Crystal record: AuCu5Ga2 (I4/mmm)

The starting structure is a calculated one from the Alexandria database (agm003470329).

Method
r2SCAN: meta-GGA DFT, gave the structure
PBEsol: plane-wave DFT, relaxed for itself
MACE-MPA-0: machine-learned potential, relaxed for itself

Computing times, on virtual CPUs of a shared AMD EPYC server
Method | k-points | One run
r2SCAN | 10×10×10 | 79 s on 1 CPU
PBEsol | 10×10×10 | 61 s on 1 CPU
r2SCAN+SOC | 10×10×10 | 4.4 min on 16 CPUs
HSE06 | 8×8×8 | 64 s on 8 CPUs
MACE-MPA-0 | n/a | under 1 s on 1 CPU
One run is the wall time to compute the 8-atom cell from scratch, at fixed geometry with those k-points, plus any analysis of its bands, orbitals and charges, which differs between methods.

The resistivity is only the part that phonons cause in a perfect, ordered crystal, by the Boltzmann equation with harmonic phonons and no thermal expansion. In tests, half of 74 compounds measured 1.1 to 2 times r2SCAN's value, or 1.2 to 2.1 times PBEsol's, in part from their defects. A quarter measured more, carbides often several times as much, and a few about a third less than was computed. Spin-orbit coupling is left out, and can matter with Au: in tests with Ta, W, Re, Ir and Pt, leaving it out put the resistivity 4 to 36% low. The mean over directions is the inverse of the mean conductivity, and is near a polycrystal's value. The density of states is a broadened average over interpolated bands, and can be 20% or more from the value at the Fermi level itself.

Structure
The crystal is tetragonal, I4/mmm (No. 139), with a = 5.363 Å, c = 7.268 Å. Its sites are Cu 2b (0, 0, 1/2), 8f (1/4, 1/4, 1/4); Ga 4c (0, 1/2, 0); Au 2a (0, 0, 0).

Properties
Property | r2SCAN | PBEsol | MACE-MPA-0
Formation energy (eV/atom) | −0.068 | −0.093 | −0.085
Volume per atom (Å³) | 13.06 | 12.89 | 13.57
Resistivity from phonons at 300 K (mean over directions), in μΩ cm | 7.01 | 6.89 | n/a
Bulk modulus (GPa) | n/a | 152 | 128
Density of states at E_F (states/eV per atom) | 0.29 | 0.31 | n/a
Highest phonon at Γ (cm⁻¹) | n/a | 241 | 219

It has no band gap in r2SCAN. It has none in HSE06 either.

Stability
At 0 K, r2SCAN finds no imaginary vibration in a supercell of 64 atoms.